Relaxed structures: Al3B5N6As2

In Al3B5N6As2, every Al atom was replaced by Ga or In. Each began in the structure of Al3B5N6As2, and the atoms and the lattice relaxed within its symmetry.

Al3B5N6As2 (Pmm2), unstable to distortion according to a learned potential, relaxed in r2SCAN+D3(BJ) (VASP):
{"group": "Pmm2", "cell": {"a": 2.817, "b": 6.371, "c": 11.632}, "sites": [["Al", "1a", 0, 0, 0.7668], ["Al", "1c", 0.5, 0, 0.0053], ["Al", "1c", 0.5, 0, 0.5286], ["As", "1b", 0, 0.5, 0.4652], ["As", "1c", 0.5, 0, 0.325], ["B", "1a", 0, 0, 0.2136], ["B", "1b", 0, 0.5, 0.1317], ["B", "1b", 0, 0.5, 0.7703], ["B", "1d", 0.5, 0.5, 0.5887], ["B", "1d", 0.5, 0.5, 0.9527], ["N", "1a", 0, 0, 0.0942], ["N", "1a", 0, 0, 0.6163], ["N", "1b", 0, 0.5, 0.8948], ["N", "1c", 0.5, 0, 0.8557], ["N", "1d", 0.5, 0.5, 0.0787], ["N", "1d", 0.5, 0.5, 0.7125]]}

Ga3B5N6As2 (Pmm2), unstable to distortion according to a learned potential, relaxed in r2SCAN+D3(BJ) (VASP):
{"group": "Pmm2", "cell": {"a": 2.853, "b": 6.47, "c": 11.759}, "sites": [["As", "1b", 0, 0.5, 0.474], ["As", "1c", 0.5, 0, 0.3195], ["B", "1a", 0, 0, 0.2151], ["B", "1b", 0, 0.5, 0.1303], ["B", "1b", 0, 0.5, 0.7753], ["B", "1d", 0.5, 0.5, 0.5956], ["B", "1d", 0.5, 0.5, 0.9555], ["Ga", "1a", 0, 0, 0.76], ["Ga", "1c", 0.5, 0, 0.0041], ["Ga", "1c", 0.5, 0, 0.5161], ["N", "1a", 0, 0, 0.0965], ["N", "1a", 0, 0, 0.6083], ["N", "1b", 0, 0.5, 0.8985], ["N", "1c", 0.5, 0, 0.8527], ["N", "1d", 0.5, 0.5, 0.0805], ["N", "1d", 0.5, 0.5, 0.7179]]}

In3B5N6As2 (Pmm2), unstable to distortion according to a learned potential, relaxed in r2SCAN+D3(BJ) (VASP) (doubtful: it relaxed to a cell whose proportions differ from the given one's by over 8%):
{"group": "Pmm2", "cell": {"a": 2.865, "b": 6.375, "c": 13.603}, "sites": [["As", "1b", 0, 0.5, 0.4774], ["As", "1c", 0.5, 0, 0.3572], ["B", "1a", 0, 0, 0.2585], ["B", "1b", 0, 0.5, 0.0431], ["B", "1b", 0, 0.5, 0.7347], ["B", "1d", 0.5, 0.5, 0.5826], ["B", "1d", 0.5, 0.5, 0.8907], ["In", "1a", 0, 0, 0.8023], ["In", "1c", 0.5, 0, 0.0537], ["In", "1c", 0.5, 0, 0.55], ["N", "1a", 0, 0, 0.1598], ["N", "1a", 0, 0, 0.6559], ["N", "1b", 0, 0.5, 0.8413], ["N", "1c", 0.5, 0, 0.9076], ["N", "1d", 0.5, 0.5, 0.687], ["N", "1d", 0.5, 0.5, 0.9983]]}

Ga3B5N6As2 (Pmm2), held on the lattice of Al3B5N6As2, relaxed in rev-vdW-DF2 (VASP):
{"group": "Pmm2", "cell": {"a": 2.822, "b": 6.214, "c": 11.801}, "sites": [["As", "1b", 0, 0.5, 0.4717], ["As", "1c", 0.5, 0, 0.3194], ["B", "1a", 0, 0, 0.213], ["B", "1b", 0, 0.5, 0.1343], ["B", "1b", 0, 0.5, 0.7762], ["B", "1d", 0.5, 0.5, 0.596], ["B", "1d", 0.5, 0.5, 0.9569], ["Ga", "1a", 0, 0, 0.7589], ["Ga", "1c", 0.5, 0, 0.0022], ["Ga", "1c", 0.5, 0, 0.5153], ["N", "1a", 0, 0, 0.0956], ["N", "1a", 0, 0, 0.6084], ["N", "1b", 0, 0.5, 0.8996], ["N", "1c", 0.5, 0, 0.8522], ["N", "1d", 0.5, 0.5, 0.0821], ["N", "1d", 0.5, 0.5, 0.7181]]}

Ga3B5N6As2 (Pmm2), held on the lattice of Al3B5N6As2, relaxed in r2SCAN+D3(BJ) (VASP):
{"group": "Pmm2", "cell": {"a": 2.817, "b": 6.372, "c": 11.633}, "sites": [["As", "1b", 0, 0.5, 0.4722], ["As", "1c", 0.5, 0, 0.3172], ["B", "1a", 0, 0, 0.2125], ["B", "1b", 0, 0.5, 0.1376], ["B", "1b", 0, 0.5, 0.7779], ["B", "1d", 0.5, 0.5, 0.5958], ["B", "1d", 0.5, 0.5, 0.9605], ["Ga", "1a", 0, 0, 0.7562], ["Ga", "1c", 0.5, 0, 0.0007], ["Ga", "1c", 0.5, 0, 0.512], ["N", "1a", 0, 0, 0.0937], ["N", "1a", 0, 0, 0.6048], ["N", "1b", 0, 0.5, 0.9026], ["N", "1c", 0.5, 0, 0.8495], ["N", "1d", 0.5, 0.5, 0.0871], ["N", "1d", 0.5, 0.5, 0.7196]]}
